Relaxed structures: CdZnSiO4

In CdZnSiO4, every Si atom was replaced by Ge or Sn. Each began in the structure of CdZnSiO4, and the atoms and the lattice relaxed within its symmetry.

CdZnSnO4 (Imma), relaxed in PBEsol (VASP):
{"group": "Imma", "cell": {"a": 6.172, "b": 6.414, "c": 9.07}, "sites": [["Cd", "4d", 0.25, 0.25, 0.75], ["O", "8h", 0, 0.0034, 0.2741], ["O", "8i", 0.2306, 0.25, 0.4942], ["Sn", "4b", 0, 0, 0.5], ["Zn", "4e", 0, 0.25, 0.1439]]}

CdZnGeO4 (Imma), held on the lattice of CdZnSiO4, relaxed in PBEsol (VASP):
{"group": "Imma", "cell": {"a": 5.846, "b": 5.929, "c": 8.869}, "sites": [["Cd", "4a", 0, 0, 0], ["Ge", "4d", 0.25, 0.25, 0.75], ["O", "8h", 0, 0.0258, 0.7461], ["O", "8i", 0.2369, 0.25, 0.5427], ["Zn", "4e", 0, 0.25, 0.3898]]}
